Relaxed structures: Ga2SeS

In Ga2SeS, every Ga atom was replaced by Al or In. Each began in the structure of Ga2SeS, and the atoms and the lattice relaxed within its symmetry.

Ga2SeS (P3m1), relaxed in PBE+D3(BJ) (VASP):
{"group": "P3m1", "cell": {"a": 3.682, "c": 31.202}, "sites": [["Ga", "1b", "1/3", "2/3", 0.2168], ["Ga", "1b", "1/3", "2/3", 0.2951], ["Ga", "1b", "1/3", "2/3", 0.7087], ["Ga", "1b", "1/3", "2/3", 0.7873], ["Ga", "1c", "2/3", "1/3", 0.0375], ["Ga", "1c", "2/3", "1/3", 0.4585], ["Ga", "1c", "2/3", "1/3", 0.5369], ["Ga", "1c", "2/3", "1/3", 0.9593], ["S", "1a", 0, 0, 0.3286], ["S", "1a", 0, 0, 0.6752], ["S", "1a", 0, 0, 0.8208], ["S", "1b", "1/3", "2/3", 0.4251], ["Se", "1a", 0, 0, 0.1776], ["Se", "1b", "1/3", "2/3", 0.0766], ["Se", "1b", "1/3", "2/3", 0.5759], ["Se", "1b", "1/3", "2/3", 0.9202]]}

Al2SeS (P3m1), relaxed in PBE+D3(BJ) (VASP):
{"group": "P3m1", "cell": {"a": 3.637, "c": 31.971}, "sites": [["Al", "1b", "1/3", "2/3", 0.2158], ["Al", "1b", "1/3", "2/3", 0.2961], ["Al", "1b", "1/3", "2/3", 0.7078], ["Al", "1b", "1/3", "2/3", 0.7882], ["Al", "1c", "2/3", "1/3", 0.0382], ["Al", "1c", "2/3", "1/3", 0.4578], ["Al", "1c", "2/3", "1/3", 0.5381], ["Al", "1c", "2/3", "1/3", 0.958], ["S", "1a", 0, 0, 0.3282], ["S", "1a", 0, 0, 0.6758], ["S", "1a", 0, 0, 0.8203], ["S", "1b", "1/3", "2/3", 0.4257], ["Se", "1a", 0, 0, 0.1777], ["Se", "1b", "1/3", "2/3", 0.0763], ["Se", "1b", "1/3", "2/3", 0.5761], ["Se", "1b", "1/3", "2/3", 0.9199]]}

In2SeS (P3m1), relaxed in PBE+D3(BJ) (VASP):
{"group": "P3m1", "cell": {"a": 3.959, "c": 32.683}, "sites": [["In", "1b", "1/3", "2/3", 0.2132], ["In", "1b", "1/3", "2/3", 0.2987], ["In", "1b", "1/3", "2/3", 0.7052], ["In", "1b", "1/3", "2/3", 0.7909], ["In", "1c", "2/3", "1/3", 0.0409], ["In", "1c", "2/3", "1/3", 0.455], ["In", "1c", "2/3", "1/3", 0.5405], ["In", "1c", "2/3", "1/3", 0.9556], ["S", "1a", 0, 0, 0.3334], ["S", "1a", 0, 0, 0.6704], ["S", "1a", 0, 0, 0.8257], ["S", "1b", "1/3", "2/3", 0.4203], ["Se", "1a", 0, 0, 0.1725], ["Se", "1b", "1/3", "2/3", 0.0816], ["Se", "1b", "1/3", "2/3", 0.581], ["Se", "1b", "1/3", "2/3", 0.9151]]}

Al2SeS (P3m1), held on the lattice of Ga2SeS, relaxed in PBE+D3(BJ) (VASP):
{"group": "P3m1", "cell": {"a": 3.682, "c": 31.204}, "sites": [["Al", "1b", "1/3", "2/3", 0.2153], ["Al", "1b", "1/3", "2/3", 0.2972], ["Al", "1b", "1/3", "2/3", 0.7069], ["Al", "1b", "1/3", "2/3", 0.789], ["Al", "1c", "2/3", "1/3", 0.0389], ["Al", "1c", "2/3", "1/3", 0.4569], ["Al", "1c", "2/3", "1/3", 0.5389], ["Al", "1c", "2/3", "1/3", 0.957], ["S", "1a", 0, 0, 0.3291], ["S", "1a", 0, 0, 0.675], ["S", "1a", 0, 0, 0.8209], ["S", "1b", "1/3", "2/3", 0.4249], ["Se", "1a", 0, 0, 0.1771], ["Se", "1b", "1/3", "2/3", 0.0771], ["Se", "1b", "1/3", "2/3", 0.577], ["Se", "1b", "1/3", "2/3", 0.9189]]}
